Relaxed structures: Mo3NbS4Se4

In Mo3NbS4Se4, every Mo atom was replaced by Ta, W or Pt. Each began in the structure of Mo3NbS4Se4, and the atoms and the lattice relaxed within its symmetry.

W3NbS4Se4 (P3m1), relaxed in PBE+D3(BJ) (VASP):
{"group": "P3m1", "cell": {"a": 3.253, "c": 24.662}, "sites": [["Nb", "1a", 0, 0, 0.6227], ["S", "1a", 0, 0, 0.3107], ["S", "1b", "1/3", "2/3", 0.1943], ["S", "1b", "1/3", "2/3", 0.5585], ["S", "1b", "1/3", "2/3", 0.6867], ["Se", "1a", 0, 0, 0.4416], ["Se", "1a", 0, 0, 0.8036], ["Se", "1a", 0, 0, 0.9412], ["Se", "1b", "1/3", "2/3", 0.0633], ["W", "1a", 0, 0, 0.1326], ["W", "1b", "1/3", "2/3", 0.3723], ["W", "1b", "1/3", "2/3", 0.8724]]}
